Relaxed structures: Ge5SSe2Te2

In Ge5SSe2Te2, every Ge atom was replaced by Cd or Pb. Each began in the structure of Ge5SSe2Te2, and the atoms and the lattice relaxed within its symmetry.

Ge5SSe2Te2 (Cm), relaxed in r2SCAN (our DFT code):
{"group": "Cm", "cell": {"a": 7.677, "b": 4.014, "c": 16.346, "beta": 95.23}, "sites": [["Ge", "2a", 0.0153, 0, 0.0151], ["Ge", "2a", 0.1142, 0.5, 0.7988], ["Ge", "2a", 0.2174, 0, 0.5817], ["Ge", "2a", 0.316, 0.5, 0.4024], ["Ge", "2a", 0.4159, 0, 0.2086], ["S", "2a", 0.4405, 0, 0.4839], ["Se", "2a", 0.0512, 0, 0.2985], ["Se", "2a", 0.152, 0.5, 0.1045], ["Te", "2a", 0.2656, 0, 0.9009], ["Te", "2a", 0.3648, 0.5, 0.6846]]}

Ge5SSe2Te2 (Cm), relaxed in LDA (VASP) (doubtful: it relaxed to a cell whose proportions differ from the given one's by over 8%):
{"group": "Cm", "cell": {"a": 7.065, "b": 3.981, "c": 16.268, "beta": 97.47}, "sites": [["Ge", "2a", 0.0044, 0, 0.0152], ["Ge", "2a", 0.0986, 0.5, 0.7965], ["Ge", "2a", 0.1989, 0, 0.5773], ["Ge", "2a", 0.3068, 0.5, 0.4014], ["Ge", "2a", 0.4054, 0, 0.2078], ["S", "2a", 0.4578, 0, 0.486], ["Se", "2a", 0.0675, 0, 0.3008], ["Se", "2a", 0.1696, 0.5, 0.1073], ["Te", "2a", 0.2746, 0, 0.9026], ["Te", "2a", 0.3694, 0.5, 0.6841]]}

Ge5SSe2Te2 (Cm), relaxed in HSE06 (our DFT code):
{"group": "Cm", "cell": {"a": 7.547, "b": 4.011, "c": 16.373, "beta": 95.64}, "sites": [["Ge", "2a", 0.0133, 0, 0.0151], ["Ge", "2a", 0.111, 0.5, 0.7986], ["Ge", "2a", 0.2143, 0, 0.5815], ["Ge", "2a", 0.3149, 0.5, 0.4025], ["Ge", "2a", 0.4145, 0, 0.2084], ["S", "2a", 0.4435, 0, 0.4845], ["Se", "2a", 0.0542, 0, 0.2986], ["Se", "2a", 0.1553, 0.5, 0.1044], ["Te", "2a", 0.2667, 0, 0.9008], ["Te", "2a", 0.3653, 0.5, 0.6848]]}

Ge5SSe2Te2 (Cm), relaxed in HSE12s (our DFT code):
{"group": "Cm", "cell": {"a": 7.572, "b": 4.006, "c": 16.342, "beta": 95.49}, "sites": [["Ge", "2a", 0.0139, 0, 0.0151], ["Ge", "2a", 0.1121, 0.5, 0.7987], ["Ge", "2a", 0.2157, 0, 0.5816], ["Ge", "2a", 0.3152, 0.5, 0.4026], ["Ge", "2a", 0.4149, 0, 0.2085], ["S", "2a", 0.4423, 0, 0.4843], ["Se", "2a", 0.0531, 0, 0.2985], ["Se", "2a", 0.1541, 0.5, 0.1043], ["Te", "2a", 0.2664, 0, 0.9007], ["Te", "2a", 0.3654, 0.5, 0.6847]]}

Cd5SSe2Te2 (R3m), unstable to distortion according to a learned potential, relaxed in r2SCAN (our DFT code):
{"group": "R3m", "cell": {"a": 4.089, "c": 50.549}, "sites": [["Cd", "3a", 0, 0, 0.0089], ["Cd", "3a", 0, 0, 0.2149], ["Cd", "3a", 0, 0, 0.4157], ["Cd", "3a", 0, 0, 0.6117], ["Cd", "3a", 0, 0, 0.8224], ["S", "3a", 0, 0, 0.5181], ["Se", "3a", 0, 0, 0.3108], ["Se", "3a", 0, 0, 0.9132], ["Te", "3a", 0, 0, 0.1186], ["Te", "3a", 0, 0, 0.7127]]}

Cd5SSe2Te2 (R3m), unstable to distortion according to a learned potential, relaxed in PBEsol (our DFT code):
{"group": "R3m", "cell": {"a": 4.026, "c": 50.342}, "sites": [["Cd", "3a", 0, 0, 0.0336], ["Cd", "3a", 0, 0, 0.2189], ["Cd", "3a", 0, 0, 0.4305], ["Cd", "3a", 0, 0, 0.6263], ["Cd", "3a", 0, 0, 0.827], ["S", "3a", 0, 0, 0.524], ["Se", "3a", 0, 0, 0.1288], ["Se", "3a", 0, 0, 0.7312], ["Te", "3a", 0, 0, 0.3293], ["Te", "3a", 0, 0, 0.9234]]}

Cd5SSe2Te2 (R3m), unstable to distortion according to a learned potential, relaxed in LDA (VASP):
{"group": "R3m", "cell": {"a": 3.99, "c": 49.928}, "sites": [["Cd", "3a", 0, 0, 0.0337], ["Cd", "3a", 0, 0, 0.2189], ["Cd", "3a", 0, 0, 0.4305], ["Cd", "3a", 0, 0, 0.6263], ["Cd", "3a", 0, 0, 0.827], ["S", "3a", 0, 0, 0.524], ["Se", "3a", 0, 0, 0.1288], ["Se", "3a", 0, 0, 0.7312], ["Te", "3a", 0, 0, 0.3293], ["Te", "3a", 0, 0, 0.9234]]}

Cd5SSe2Te2 (R3m), unstable to distortion according to a learned potential, relaxed in HSE06 (our DFT code):
{"group": "R3m", "cell": {"a": 4.093, "c": 50.415}, "sites": [["Cd", "3a", 0, 0, 0.0326], ["Cd", "3a", 0, 0, 0.2201], ["Cd", "3a", 0, 0, 0.43], ["Cd", "3a", 0, 0, 0.6263], ["Cd", "3a", 0, 0, 0.8272], ["S", "3a", 0, 0, 0.5239], ["Se", "3a", 0, 0, 0.1288], ["Se", "3a", 0, 0, 0.7312], ["Te", "3a", 0, 0, 0.3293], ["Te", "3a", 0, 0, 0.9234]]}

Cd5SSe2Te2 (R3m), unstable to distortion according to a learned potential, relaxed in HSE12s (our DFT code):
{"group": "R3m", "cell": {"a": 4.093, "c": 50.388}, "sites": [["Cd", "3a", 0, 0, 0.0094], ["Cd", "3a", 0, 0, 0.2148], ["Cd", "3a", 0, 0, 0.4157], ["Cd", "3a", 0, 0, 0.612], ["Cd", "3a", 0, 0, 0.8219], ["S", "3a", 0, 0, 0.5181], ["Se", "3a", 0, 0, 0.3108], ["Se", "3a", 0, 0, 0.9132], ["Te", "3a", 0, 0, 0.1186], ["Te", "3a", 0, 0, 0.7127]]}

Pb5SSe2Te2 (R3m), relaxed in r2SCAN (our DFT code):
{"group": "R3m", "cell": {"a": 4.44, "c": 54.342}, "sites": [["Pb", "3a", 0, 0, 0.0095], ["Pb", "3a", 0, 0, 0.2142], ["Pb", "3a", 0, 0, 0.4155], ["Pb", "3a", 0, 0, 0.612], ["Pb", "3a", 0, 0, 0.8215], ["S", "3a", 0, 0, 0.518], ["Se", "3a", 0, 0, 0.3113], ["Se", "3a", 0, 0, 0.9135], ["Te", "3a", 0, 0, 0.1187], ["Te", "3a", 0, 0, 0.7129]]}

Pb5SSe2Te2 (R3m), relaxed in LDA (VASP):
{"group": "R3m", "cell": {"a": 4.347, "c": 53.197}, "sites": [["Pb", "3a", 0, 0, 0.0327], ["Pb", "3a", 0, 0, 0.2199], ["Pb", "3a", 0, 0, 0.4301], ["Pb", "3a", 0, 0, 0.6263], ["Pb", "3a", 0, 0, 0.8277], ["S", "3a", 0, 0, 0.524], ["Se", "3a", 0, 0, 0.1288], ["Se", "3a", 0, 0, 0.731], ["Te", "3a", 0, 0, 0.3293], ["Te", "3a", 0, 0, 0.9232]]}

Pb5SSe2Te2 (R3m), relaxed in HSE06 (our DFT code):
{"group": "R3m", "cell": {"a": 4.43, "c": 54.309}, "sites": [["Pb", "3a", 0, 0, 0.0097], ["Pb", "3a", 0, 0, 0.2142], ["Pb", "3a", 0, 0, 0.4155], ["Pb", "3a", 0, 0, 0.612], ["Pb", "3a", 0, 0, 0.8213], ["S", "3a", 0, 0, 0.5179], ["Se", "3a", 0, 0, 0.3114], ["Se", "3a", 0, 0, 0.9135], ["Te", "3a", 0, 0, 0.1186], ["Te", "3a", 0, 0, 0.713]]}

Pb5SSe2Te2 (R3m), relaxed in HSE12s (our DFT code):
{"group": "R3m", "cell": {"a": 4.425, "c": 54.244}, "sites": [["Pb", "3a", 0, 0, 0.0096], ["Pb", "3a", 0, 0, 0.2141], ["Pb", "3a", 0, 0, 0.4155], ["Pb", "3a", 0, 0, 0.612], ["Pb", "3a", 0, 0, 0.8213], ["S", "3a", 0, 0, 0.5179], ["Se", "3a", 0, 0, 0.3114], ["Se", "3a", 0, 0, 0.9135], ["Te", "3a", 0, 0, 0.1186], ["Te", "3a", 0, 0, 0.713]]}
